Relaxed structures: TaC

Shear strain was applied to TaC between [11-20] and [1-100]. The strain is the decrease of the right angle between them, in hundredths of a radian. Only the atoms relaxed in the strained cells.

TaC (P-6m2), +1.12% shear strain between [11-20] and [1-100], relaxed in r2SCAN (our DFT code):
{"group": "Pm", "cell": {"a": 3.032, "b": 2.862, "c": 3.046, "beta": 119.52}, "sites": [["C", "1b", 0.6667, 0.5, 0.3341], ["Ta", "1a", 0, 0, 0.9992]]}

TaC (P-6m2), +1.12% shear strain between [11-20] and [1-100], relaxed in PBEsol (our DFT code):
{"group": "Pm", "cell": {"a": 3.01, "b": 2.856, "c": 3.025, "beta": 119.52}, "sites": [["C", "1b", 0.6667, 0.5, 0.3342], ["Ta", "1a", 0, 0, 0.9992]]}

TaC (P-6m2), +1.12% shear strain between [11-20] and [1-100], relaxed in LDA (VASP):
{"group": "Pm", "cell": {"a": 2.998, "b": 2.846, "c": 3.012, "beta": 119.52}, "sites": [["C", "1b", 0.6667, 0.5, 0.3342], ["Ta", "1a", 0, 0, 0.9991]]}

TaC (P-6m2), +1.12% shear strain between [11-20] and [1-100], relaxed in HSE06 (our DFT code):
{"group": "Pm", "cell": {"a": 3.023, "b": 2.855, "c": 3.038, "beta": 119.52}, "sites": [["C", "1b", 0.6666, 0.5, 0.3337], ["Ta", "1a", 0, 0, 0.9996]]}

TaC (P-6m2), +2.25% shear strain between [11-20] and [1-100], relaxed in r2SCAN (our DFT code):
{"group": "Pm", "cell": {"a": 3.017, "b": 2.862, "c": 3.047, "beta": 119.03}, "sites": [["C", "1b", 0.6667, 0.5, 0.3349], ["Ta", "1a", 0, 0, 0.9985]]}

TaC (P-6m2), +2.25% shear strain between [11-20] and [1-100], relaxed in PBEsol (our DFT code):
{"group": "Pm", "cell": {"a": 2.995, "b": 2.856, "c": 3.025, "beta": 119.03}, "sites": [["C", "1b", 0.6667, 0.5, 0.335], ["Ta", "1a", 0.9999, 0, 0.9983]]}

TaC (P-6m2), +2.25% shear strain between [11-20] and [1-100], relaxed in LDA (VASP):
{"group": "Pm", "cell": {"a": 2.983, "b": 2.846, "c": 3.012, "beta": 119.03}, "sites": [["C", "1b", 0.6667, 0.5, 0.3351], ["Ta", "1a", 0.9999, 0, 0.9983]]}

TaC (P-6m2), +2.25% shear strain between [11-20] and [1-100], relaxed in HSE06 (our DFT code):
{"group": "Pm", "cell": {"a": 3.008, "b": 2.855, "c": 3.038, "beta": 119.03}, "sites": [["C", "1b", 0.6666, 0.5, 0.3342], ["Ta", "1a", 0.0001, 0, 0.9992]]}

TaC (P-6m2), +3.38% shear strain between [11-20] and [1-100], relaxed in r2SCAN (our DFT code):
{"group": "Pm", "cell": {"a": 3.002, "b": 2.862, "c": 3.047, "beta": 118.54}, "sites": [["C", "1b", 0.6667, 0.5, 0.3356], ["Ta", "1a", 0.9999, 0, 0.9977]]}

TaC (P-6m2), +3.38% shear strain between [11-20] and [1-100], relaxed in PBEsol (our DFT code):
{"group": "Pm", "cell": {"a": 2.981, "b": 2.856, "c": 3.025, "beta": 118.54}, "sites": [["C", "1b", 0.6667, 0.5, 0.3358], ["Ta", "1a", 0.9999, 0, 0.9975]]}

TaC (P-6m2), +3.38% shear strain between [11-20] and [1-100], relaxed in LDA (VASP):
{"group": "Pm", "cell": {"a": 2.968, "b": 2.846, "c": 3.013, "beta": 118.54}, "sites": [["C", "1b", 0.6668, 0.5, 0.3359], ["Ta", "1a", 0.9999, 0, 0.9974]]}

TaC (P-6m2), +3.38% shear strain between [11-20] and [1-100], relaxed in HSE06 (our DFT code):
{"group": "Pm", "cell": {"a": 2.993, "b": 2.855, "c": 3.038, "beta": 118.54}, "sites": [["C", "1b", 0.6666, 0.5, 0.3349], ["Ta", "1a", 0.0001, 0, 0.9985]]}
